CuAuCdGeTe4 (I-4)

CuAuCdGeTe4 was built from Cu2CdSiTe4 (I-42m) by replacing 50% of the Cu by Au in an ordered pattern, then replacing Si by Ge.

Method
Structure relaxed by r2SCAN in our DFT code. Relaxed separately: the hybrid HSE06 (our DFT code) and PBEsol (our DFT code).

Computing times, on virtual CPUs of a shared AMD EPYC server
Method | k-points | One run
r2SCAN (our DFT code) | 6×6×6 | 3 min on 1 CPU
PBEsol (our DFT code) | 6×6×6 | 99 s on 1 CPU
r2SCAN+rVV10 (our DFT code) | 6×6×6 | 65 s on 1 CPU
SCAN+rVV10 (VASP) | 6×6×6 | not given
HSE06 (our DFT code) | 3×3×3 | 68 s on 2 CPUs
revPBE0 (our DFT code) | 3×3×3 | 73 s on 2 CPUs
One run is the wall time to compute the 8-atom cell from scratch, at fixed geometry with those k-points, plus any analysis of its bands, orbitals and charges, which differs between methods. Semilocal runs correct the energies, forces and stresses of HSE06 (our DFT code) and revPBE0 (our DFT code) for a coarse k-mesh, and a single run's time leaves them out.

Spin-orbit coupling is left out of the properties listed below, though the crystal holds Te. The HSE06 k-mesh is coarse, which can put its gap about 0.1 eV off.

Structure
The crystal is tetragonal (I-4). Its primitive cell in JSON:
{"lattice_angstrom": [[-3.1418, 3.1418, 6.0919], [3.1418, -3.1418, 6.0919], [3.1418, 3.1418, -6.0919]], "species": ["Ge", "Au", "Cu", "Cd", "Te", "Te", "Te", "Te"], "fractional": [[0.5, 0.5, 0.0], [0.25, 0.75, 0.5], [0.75, 0.25, 0.5], [0.0, 0.0, 0.0], [0.1208, 0.5914, 0.9779], [0.4086, 0.3865, 0.5294], [0.6135, 0.1429, 0.0221], [0.8571, 0.8792, 0.4706]]}

Stability
At 0 K, r2SCAN finds no imaginary vibration at the zone centre.

Properties
Property | Method and value
Band gap (eV) | r2SCAN gives 0.00, HSE06 gives 0.35, PBEsol gives 0.00
Formation energy (eV/atom) | r2SCAN gives −0.190, HSE06 gives −0.252, PBEsol gives −0.104
Volume per atom (Å³) | r2SCAN gives 30.07, HSE06 gives 30.11, PBEsol gives 29.34
Bulk modulus (GPa) | PBEsol gives 53
Harmonic-mean electron mass (m_e) | HSE06 gives 0.037
Harmonic-mean hole mass (m_e) | HSE06 gives 0.09

It has no band gap in r2SCAN. revPBE0 typically makes a semiconductor's gap 0.6 eV too wide. The hybrid revPBE0 in our DFT code disagrees on the band gap, giving 0.97 eV.